Relaxed structures: MoNi

In MoNi, every Ni atom was replaced by Nb or W. Each began in the structure of MoNi, and the atoms and the lattice relaxed within its symmetry.

MoNi (P4/mmm), relaxed in LDA (VASP):
{"group": "P4/mmm", "cell": {"a": 2.595, "c": 3.711}, "sites": [["Mo", "1a", 0, 0, 0], ["Ni", "1d", 0.5, 0.5, 0.5]]}

MoNi (P4/mmm), relaxed in r2SCAN+rVV10 (VASP):
{"group": "P4/mmm", "cell": {"a": 2.619, "c": 3.754}, "sites": [["Mo", "1a", 0, 0, 0], ["Ni", "1d", 0.5, 0.5, 0.5]]}

MoNb (P4/mmm), unstable to distortion according to a learned potential, relaxed in PBE (GPAW):
{"group": "P4/mmm", "cell": {"a": 2.677, "c": 4.793}, "sites": [["Mo", "1a", 0, 0, 0], ["Nb", "1d", 0.5, 0.5, 0.5]]}

MoNb (P4/mmm), unstable to distortion according to a learned potential, relaxed in LDA (VASP):
{"group": "P4/mmm", "cell": {"a": 2.631, "c": 4.733}, "sites": [["Mo", "1a", 0, 0, 0], ["Nb", "1d", 0.5, 0.5, 0.5]]}

MoNb (P4/mmm), unstable to distortion according to a learned potential, relaxed in r2SCAN+rVV10 (VASP):
{"group": "P4/mmm", "cell": {"a": 2.662, "c": 4.795}, "sites": [["Mo", "1a", 0, 0, 0], ["Nb", "1d", 0.5, 0.5, 0.5]]}

MoW (P4/mmm), unstable to distortion according to a learned potential, relaxed in PBE (GPAW):
{"group": "P4/mmm", "cell": {"a": 2.67, "c": 4.573}, "sites": [["Mo", "1a", 0, 0, 0], ["W", "1d", 0.5, 0.5, 0.5]]}

MoW (P4/mmm), unstable to distortion according to a learned potential, relaxed in r2SCAN+rVV10 (VASP):
{"group": "P4/mmm", "cell": {"a": 2.646, "c": 4.603}, "sites": [["Mo", "1a", 0, 0, 0], ["W", "1d", 0.5, 0.5, 0.5]]}

MoNb (P4/mmm), held on the lattice of MoNi, relaxed in PBE (GPAW):
{"group": "P4/mmm", "cell": {"a": 2.634, "c": 3.804}, "sites": [["Mo", "1a", 0, 0, 0], ["Nb", "1d", 0.5, 0.5, 0.5]]}

MoNb (P4/mmm), held on the lattice of MoNi, relaxed in r2SCAN+rVV10 (VASP):
{"group": "P4/mmm", "cell": {"a": 2.619, "c": 3.754}, "sites": [["Mo", "1a", 0, 0, 0], ["Nb", "1d", 0.5, 0.5, 0.5]]}
